HfZrTi2N4 (Cmme)

HfZrTi2N4 was built from HfZrTi2N4 (I-4m2; itself made from HfN by substitution) by rearranging the Ti and Zr atoms into a pattern of space group Cmme.

Method
We optimised the atoms and lattice with plane-wave r2SCAN in VASP, keeping the symmetry. For comparison we relaxed it with PBE (GPAW) and the machine-learned potential MACE-MPA-0.

Computing times, on virtual CPUs of a shared server
Method | k-points | One run
r2SCAN (VASP) | 6×6×5 | not given
r2SCAN (GPAW) | 6×6×5 | 16 min on 8 CPUs
PBE (GPAW) | 6×6×5 | 7 min on 8 CPUs
LAK (VASP) | 6×6×5 | not given
MACE-MPA-0 | n/a | 1.2 s on 1 CPU
One run is the wall time to compute the 16-atom cell from scratch, at fixed geometry with those k-points, plus any analysis of its bands, orbitals and charges, which differs between methods.

The density of states is a broadened average over interpolated bands, and can be 20% or more from the value at the Fermi level itself.

Structure
The crystal is orthorhombic (Cmme). Its primitive cell in extended XYZ format, in Å:
16
Lattice="2.2078 2.2078 -4.4173 2.2078 2.2078 4.4173 4.4091 -4.4091 0" pbc="T T T"
N 6.569 -2.153 -2.215
N 4.46 -0.045 2.202
N 6.619 0.005 0
N 2.206 0.002 0
N 6.569 -2.153 2.215
N 4.46 -0.045 -2.202
N 4.411 -2.203 0
N 4.414 2.209 0
Ti 4.372 -4.372 0
Ti 4.449 -0.034 0
Ti 4.411 -2.203 2.209
Ti 4.411 -2.203 -2.209
Zr 2.206 0.002 -2.209
Zr 2.206 0.002 2.209
Hf 6.583 -2.168 0
Hf 2.238 -2.238 0

Properties
Formation energy (eV/atom): r2SCAN gives −1.949, PBE gives −1.674, MACE-MPA-0 gives −1.745
Volume per atom (Å³): r2SCAN gives 10.75, PBE gives 10.85, MACE-MPA-0 gives 10.87
Bulk modulus (GPa): MACE-MPA-0 gives 258
Density of states within 0.4 eV of E_F (states/eV per atom): r2SCAN gives 0.38, PBE gives 0.40

It has no band gap in r2SCAN, and the states at the Fermi level are mainly Ti d.

Stability
At 0 K, MACE-MPA-0 finds no imaginary vibration in a supercell of 64 atoms. In r2SCAN another ordering, of space group Cccm, lies 2 meV/atom lower.